Relaxed structures: TaNO

The crystal structure of TaNO was changed from P21/c to C2/m or I41md. The composition was held, and the atoms and the lattice relaxed within each structure's symmetry.

TaNO (P21/c), relaxed in r2SCAN (VASP):
{"group": "P2_1/c", "cell": {"a": 4.979, "b": 5.043, "c": 5.195, "beta": 99.57}, "sites": [["N", "4e", 0.0558, 0.7439, 0.5207], ["O", "4e", 0.4375, 0.1737, 0.6534], ["Ta", "4e", 0.207, 0.0449, 0.2839]]}

TaNO (P21/c), relaxed in r2SCAN-L (VASP):
{"group": "P2_1/c", "cell": {"a": 4.986, "b": 5.05, "c": 5.205, "beta": 99.61}, "sites": [["N", "4e", 0.0569, 0.7439, 0.5202], ["O", "4e", 0.4374, 0.1738, 0.6531], ["Ta", "4e", 0.2069, 0.0449, 0.2844]]}

TaNO (P21/c), relaxed in optB88-vdW (SIESTA):
{"group": "P2_1/c", "cell": {"a": 4.992, "b": 5.06, "c": 5.226, "beta": 99.3}, "sites": [["N", "4e", 0.0581, 0.7442, 0.5204], ["O", "4e", 0.4372, 0.1747, 0.6533], ["Ta", "4e", 0.2067, 0.0444, 0.2828]]}

TaNO (C2/m), relaxed in r2SCAN-L (VASP):
{"group": "C2/m", "cell": {"a": 13.098, "b": 3.875, "c": 6.735, "beta": 107.63}, "sites": [["N", "4i", 0.0543, 0, 0.8628], ["N", "4i", 0.2413, 0.5, 0.8523], ["O", "4i", 0.1351, 0.5, 0.2098], ["O", "4i", 0.1405, 0, 0.5061], ["Ta", "4i", 0.1023, 0, 0.2063], ["Ta", "4i", 0.1892, 0, 0.8048]]}

TaNO (I41md), relaxed in LDA (Quantum ESPRESSO):
{"group": "I4_1md", "cell": {"a": 3.888, "c": 10.122}, "sites": [["N", "4a", 0, 0, 0.189], ["O", "4a", 0, 0, 0.7709], ["Ta", "4a", 0, 0, 0.9976]]}

TaNO (I41md), relaxed in r2SCAN-L (VASP):
{"group": "I4_1md", "cell": {"a": 3.924, "c": 10.283}, "sites": [["N", "4a", 0, 0, 0.1882], ["O", "4a", 0, 0, 0.7706], ["Ta", "4a", 0, 0, 0.9987]]}

TaNO (I41md), relaxed in optB88-vdW (SIESTA):
{"group": "I4_1md", "cell": {"a": 3.929, "c": 10.356}, "sites": [["N", "4a", 0, 0, 0.1884], ["O", "4a", 0, 0, 0.7684], ["Ta", "4a", 0, 0, 0.0007]]}
